Crystal record: Ta3W2Nb (Cmmm)

Ta3W2Nb was derived from Ta3W2Mo (Cmmm) by replacing Mo by Nb.

Method
We optimised the atoms and lattice with plane-wave PBEsol in GPAW, keeping the symmetry. For comparison we relaxed it with the machine-learned potential PET-OMat-S.

Computing times, on virtual CPUs of a shared Intel Xeon server
Method | k-points | One run
PBEsol (GPAW) | 7×7×5 | 5 min on 8 CPUs
r2SCAN (VASP) | 7×7×5 | not given
PET-OMat-S | n/a | under 1 s on 1 CPU
One run is the wall time to compute the 12-atom cell from scratch, at fixed geometry with those k-points, plus any analysis of its bands, orbitals and charges, which differs between methods.

The density of states is a broadened average over interpolated bands, and can be 20% or more from the value at the Fermi level itself.

Structure
{"space_group": "Cmmm (No. 65)", "abc_angstrom": [4.564, 13.701, 6.471], "angles": [90, 90, 90], "sites": [["Nb", "4j", 0, 0.1667, 0.5], ["Ta", "4k", 0, 0, 0.2467], ["Ta", "8n", 0, 0.3347, 0.2457], ["W", "2b", 0, 0.5, 0], ["W", "2c", 0, 0.5, 0.5], ["W", "4i", 0, 0.1667, 0]]}

Stability
At 0 K, PET-OMat-S finds no imaginary vibration in a supercell of 24 atoms.

Properties
Property | Method and value
Formation energy (eV/atom) | PBEsol gives −0.061, PET-OMat-S gives −0.055
Volume per atom (Å³) | PBEsol gives 16.86, PET-OMat-S gives 17.45
Bulk modulus (GPa) | PET-OMat-S gives 213
Density of states within 0.4 eV of E_F (states/eV per atom) | PBEsol gives 0.95

It has no band gap in PBEsol, and the states at the Fermi level are mainly Ta d and W d.